LaVSn2O7 (Cmme)

The starting structure is that of GdMnGe2O7 (Cmme), with Mn replaced by V, Ge replaced by Sn, and Gd replaced by La.

VASP relaxed the atoms and the lattice in PBE+U, with PBE PAW potentials (O, V_pv, Sn_d, La), a 520 eV cutoff, Gaussian smearing of 0.05 eV, U = 3.25 eV on V d and 3×3×5 k-points along the computed cell's own vectors. r2SCAN was run once at that geometry, with no U, from the same starting spins. The spins are collinear and spin–orbit coupling is left out, so no moment has an orbital part. An atom's moment is the part within a sphere round it, so the atoms' moments needn't add up to the cell's. In a test, such moments on V to Ni lay typically 0.2 to 0.4 μB from measured ordered moments. In a test, a search of spin orders like the one below ended with antiparallel spins for three in four known antiferromagnets, and with parallel ones for seven in eight ferromagnets.

Computing times, on virtual CPUs of a shared Intel Xeon server
Method | k-points | Work | Runs | Total CPU time
PBE+U (VASP) | 3×3×5 | 1 cell of 22 atoms, relaxed | 5 | 2.1 h
r2SCAN (VASP) | 3×3×5 | 1 cell of 22 atoms, fixed geometry | 1 | 45 min
A total includes any relaxation, mostly from another method's geometry, and further runs for band edges, spin states, other properties or references, whose cells and meshes can differ.

A machine-learned potential finds that the relaxed structure, once disturbed, distorts and gains about 14 meV per atom or more. The PBE+U formation energy is against the pure elements, each relaxed by the same method but with no U on V. It includes the fitted corrections of Wang et al. (2021) that the Materials Project uses: −0.687 eV for each O and −1.700 eV for each V. In a test on known compounds, such values lay typically 0.05 eV per atom from measured enthalpies, and over 0.18 in one case of ten. It doesn't show whether the crystal is stable against other compounds.

The crystal is orthorhombic (Cmme). Its 22-atom cell in JSON:
{"lattice_angstrom": [[3.895, -7.2989, 0.0], [3.895, 7.2989, 0.0], [0.0, 0.0, 5.2018]], "species": ["O", "O", "O", "O", "O", "O", "O", "O", "O", "O", "O", "O", "O", "O", "V", "V", "Sn", "Sn", "Sn", "Sn", "La", "La"], "fractional": [[0.25, 0.75, 0.2469], [0.75, 0.25, 0.7531], [0.3408, 0.0422, 0.7515], [0.1592, 0.4578, 0.7515], [0.4578, 0.1592, 0.2485], [0.0422, 0.3408, 0.2485], [0.47, 0.53, 0.2592], [0.03, 0.97, 0.2592], [0.97, 0.03, 0.7408], [0.53, 0.47, 0.7408], [0.5422, 0.8408, 0.7515], [0.9578, 0.6592, 0.7515], [0.6592, 0.9578, 0.2485], [0.8408, 0.5422, 0.2485], [0.0, 0.5, 0.0], [0.5, 0.0, 0.0], [0.1347, 0.8653, 0.4942], [0.3653, 0.6347, 0.4942], [0.6347, 0.3653, 0.5058], [0.8653, 0.1347, 0.5058], [0.75, 0.75, 0.0], [0.25, 0.25, 0.0]]}

Spin moments in μB, in the same order of atoms:
PBE+U: 0.00 0.00 0.01 −0.01 0.01 −0.01 0.00 0.00 0.00 0.00 0.01 −0.01 0.01 −0.01 1.88 −1.88 0.00 0.00 0.00 0.00 0.00 0.00
r2SCAN: 0.00 0.00 0.01 −0.01 0.01 −0.01 0.00 0.00 0.00 0.00 0.01 −0.01 0.01 −0.01 1.83 −1.83 0.00 0.00 0.00 0.00 0.00 0.00

Net spin moment of the 22-atom cell: PBE+U gives 0.00 μB, r2SCAN gives 0.00 μB
Formation energy: PBE+U gives −2.532 eV/atom
Volume: PBE+U gives 13.44 Å³ per atom

In PBE+U the state given has antiparallel spins that cancel, and a gap at the computed k-points. Its spins started with sizes of 3 μB on V. The crystal was first relaxed from a start with parallel spins, and one other pattern of signs was then tried at that geometry. That lay 8 meV per atom of V below the first state, so it was relaxed in its turn and is the one given. The first had parallel spins, with a net moment of 4.00 μB for this cell. So small a difference leaves the true order open. The relaxation kept the symmetry of the atoms and their starting spins. Any distortions of under 0.02 Å were then averaged out.